Relaxed structures: Sc2AlGaN4

Hydrostatic pressure was applied to Sc2AlGaN4. The atoms and the lattice relaxed at each pressure.

Sc2AlGaN4 (Pm), relaxed in PBEsol (VASP):
{"group": "Pm", "cell": {"a": 5.94, "b": 3.341, "c": 9.953, "beta": 90.01}, "sites": [["Al", "1a", 0.3383, 0, 0.9987], ["Al", "1a", 0.6597, 0, 0.2444], ["Ga", "1a", 0.3377, 0, 0.4953], ["Ga", "1a", 0.6644, 0, 0.7493], ["N", "1a", 0.3563, 0, 0.6917], ["N", "1a", 0.3571, 0, 0.1879], ["N", "1a", 0.6414, 0, 0.9449], ["N", "1a", 0.645, 0, 0.4346], ["N", "1b", 0.173, 0.5, 0.4515], ["N", "1b", 0.1821, 0.5, 0.9568], ["N", "1b", 0.8178, 0.5, 0.204], ["N", "1b", 0.8272, 0.5, 0.704], ["Sc", "1b", 0.1739, 0.5, 0.2371], ["Sc", "1b", 0.1767, 0.5, 0.7415], ["Sc", "1b", 0.8233, 0.5, 0.488], ["Sc", "1b", 0.826, 0.5, 0.9903]]}

Sc2AlGaN4 (Pm), relaxed in r2SCAN (VASP):
{"group": "Pm", "cell": {"a": 5.913, "b": 3.34, "c": 10.152, "beta": 90.01}, "sites": [["Al", "1a", 0.3393, 0, 0.001], ["Al", "1a", 0.6593, 0, 0.2468], ["Ga", "1a", 0.3377, 0, 0.4962], ["Ga", "1a", 0.6639, 0, 0.75], ["N", "1a", 0.3555, 0, 0.6886], ["N", "1a", 0.3592, 0, 0.1857], ["N", "1a", 0.6396, 0, 0.9417], ["N", "1a", 0.6454, 0, 0.4324], ["N", "1b", 0.1744, 0.5, 0.4489], ["N", "1b", 0.1837, 0.5, 0.9573], ["N", "1b", 0.8151, 0.5, 0.2031], ["N", "1b", 0.8269, 0.5, 0.7027], ["Sc", "1b", 0.1745, 0.5, 0.2383], ["Sc", "1b", 0.1777, 0.5, 0.7448], ["Sc", "1b", 0.8235, 0.5, 0.4899], ["Sc", "1b", 0.8242, 0.5, 0.9928]]}

Sc2AlGaN4 (Pm), at 5 GPa, relaxed in PBEsol (VASP):
{"group": "Pm", "cell": {"a": 6.131, "b": 3.403, "c": 8.853, "beta": 90.02}, "sites": [["Al", "1a", 0.3369, 0, 0.9784], ["Al", "1a", 0.6601, 0, 0.2214], ["Ga", "1a", 0.337, 0, 0.478], ["Ga", "1a", 0.6663, 0, 0.7367], ["N", "1a", 0.3546, 0, 0.2031], ["N", "1a", 0.3583, 0, 0.7207], ["N", "1a", 0.6421, 0, 0.4493], ["N", "1a", 0.6444, 0, 0.972], ["N", "1b", 0.1713, 0.5, 0.4689], ["N", "1b", 0.1786, 0.5, 0.9674], ["N", "1b", 0.8231, 0.5, 0.2171], ["N", "1b", 0.827, 0.5, 0.7184], ["Sc", "1b", 0.1748, 0.5, 0.2213], ["Sc", "1b", 0.1765, 0.5, 0.723], ["Sc", "1b", 0.8201, 0.5, 0.4694], ["Sc", "1b", 0.829, 0.5, 0.9749]]}

Sc2AlGaN4 (Pm), at 10 GPa, relaxed in PBEsol (VASP):
{"group": "Pm", "cell": {"a": 6.111, "b": 3.38, "c": 8.703, "beta": 90.06}, "sites": [["Al", "1a", 0.3381, 0, 0.0274], ["Al", "1a", 0.6619, 0, 0.7824], ["Ga", "1a", 0.3345, 0, 0.5355], ["Ga", "1a", 0.6655, 0, 0.2741], ["N", "1a", 0.3553, 0, 0.7888], ["N", "1a", 0.358, 0, 0.2692], ["N", "1a", 0.642, 0, 0.5411], ["N", "1a", 0.6447, 0, 0.0215], ["N", "1b", 0.1712, 0.5, 0.5299], ["N", "1b", 0.1773, 0.5, 0.0298], ["N", "1b", 0.8228, 0.5, 0.7803], ["N", "1b", 0.8288, 0.5, 0.2802], ["Sc", "1b", 0.1722, 0.5, 0.7818], ["Sc", "1b", 0.178, 0.5, 0.2787], ["Sc", "1b", 0.822, 0.5, 0.5312], ["Sc", "1b", 0.8278, 0.5, 0.0281]]}

Sc2AlGaN4 (Pm), at 20 GPa, relaxed in PBEsol (VASP):
{"group": "Pm", "cell": {"a": 6.052, "b": 3.321, "c": 8.572, "beta": 90.03}, "sites": [["Al", "1a", 0.338, 0, 0.0276], ["Al", "1a", 0.662, 0, 0.7825], ["Ga", "1a", 0.3338, 0, 0.5345], ["Ga", "1a", 0.6662, 0, 0.2757], ["N", "1a", 0.3561, 0, 0.7883], ["N", "1a", 0.359, 0, 0.2699], ["N", "1a", 0.641, 0, 0.54], ["N", "1a", 0.6439, 0, 0.0216], ["N", "1b", 0.1698, 0.5, 0.5298], ["N", "1b", 0.1767, 0.5, 0.0299], ["N", "1b", 0.8233, 0.5, 0.7801], ["N", "1b", 0.8302, 0.5, 0.2802], ["Sc", "1b", 0.1711, 0.5, 0.7814], ["Sc", "1b", 0.1769, 0.5, 0.279], ["Sc", "1b", 0.8231, 0.5, 0.5311], ["Sc", "1b", 0.8289, 0.5, 0.0286]]}
